La3Pt4Zn3Cd (Cm)

This crystal was derived from La3Pt4Zn4 (Immm) by replacing 25% of the Zn by Cd in an ordered pattern.

r2SCAN: meta-GGA DFT (VASP), gave the structure
PBEsol: plane-wave DFT (Quantum ESPRESSO), relaxed for itself
PET-OMAD-S: machine-learned potential, relaxed for itself

Computing times, on virtual CPUs of a shared AMD EPYC server
Method | k-points | One run
r2SCAN (VASP) | 8×8×8 | not given
PBEsol (Quantum ESPRESSO) | 8×8×8 | 19 min on 16 CPUs
PET-OMAD-S | n/a | under 1 s on 1 CPU
One run is the wall time to compute the 11-atom cell from scratch, at fixed geometry with those k-points, plus any analysis of its bands, orbitals and charges, which differs between methods.

The density of states is a broadened average over interpolated bands, and can be 20% or more from the value at the Fermi level itself.

Formation energy (eV/atom): r2SCAN gives −0.942, PBEsol gives −0.808, PET-OMAD-S gives −0.830
Volume per atom (Å³): r2SCAN gives 21.11, PBEsol gives 20.40, PET-OMAD-S gives 20.60
Bulk modulus (GPa): PET-OMAD-S gives 94
Density of states within 0.4 eV of E_F (states/eV per atom): r2SCAN gives 0.49, PBEsol gives 0.52

It has no band gap in r2SCAN, and the states at the Fermi level are mainly La d, Pt p and Pt d.

At 0 K, PET-OMAD-S finds a vibration that is very soft or unstable. Its r2SCAN energy of mixing from La3Pt4Zn4 and La3Pt4Cd4 in the Immm structure is +3 meV/atom.

The crystal is monoclinic (Cm). Its primitive cell in POSCAR format:
La3Pt4Zn3Cd
1.0
-4.1482 0 0
0 7.6761 -0.0761
2.0741 -3.7658 -7.2568
Cd Zn La Pt
1 3 3 4
Direct
0.6746 0.9806 0.3491
0.3261 0.0166 0.6523
0.6732 0.3697 0.3465
0.3276 0.6382 0.6551
0.9979 0.9968 0.9957
0.1257 0.6131 0.2514
0.8747 0.3784 0.7495
0.4956 0.6906 0.9913
0.4986 0.2924 0.9973
0.7834 0.7772 0.5669
0.2225 0.2463 0.445